Crystal record: NaAuSe (P63/mmc)

NaAuSe was modelled from LiAuTe (P63/mmc; itself made from NaAuTe by substitution) by replacing Te by Se, then replacing Li by Na.

Method
Structure relaxed by PBEsol in our DFT code. Relaxed separately: the machine-learned potential PET-MAD-S 1.6 and r2SCAN (our DFT code).

Computing times, on virtual CPUs of a shared Intel Xeon (Granite Rapids) server
Method | k-points | One run
PBEsol (our DFT code) | 7×7×4 | 30 s on 1 CPU
r2SCAN (our DFT code) | 7×7×4 | 19 s on 1 CPU
HSEsol (VASP) | 4×4×2 | not given
PET-MAD-S 1.6 | n/a | under 1 s on 1 CPU
One run is the wall time to compute the 6-atom cell from scratch, at fixed geometry with those k-points, plus any analysis of its bands, orbitals and charges, which differs between methods.

Structure
The crystal is hexagonal (P63/mmc). Its primitive cell in POSCAR format:
NaAuSe
1.0
4.3873 0 0
-2.1936 3.7995 0
0 0 8.1381
Na Se Au
2 2 2
Direct
0 0 0
0 0 0.5
0.3333 0.6667 0.75
0.6667 0.3333 0.25
0.3333 0.6667 0.25
0.6667 0.3333 0.75

Properties
Formation energy (eV/atom): PBEsol gives −0.522, PET-MAD-S 1.6 gives −0.649, r2SCAN gives −0.639
Volume per atom (Å³): PBEsol gives 22.61, PET-MAD-S 1.6 gives 23.02, r2SCAN gives 22.89
Highest TO phonon at Γ (cm⁻¹): PBEsol gives 147, PET-MAD-S 1.6 gives 162, r2SCAN gives 152

It has no band gap in PBEsol.

Stability
At 0 K, PET-MAD-S 1.6 finds no imaginary vibration in a supercell of 24 atoms.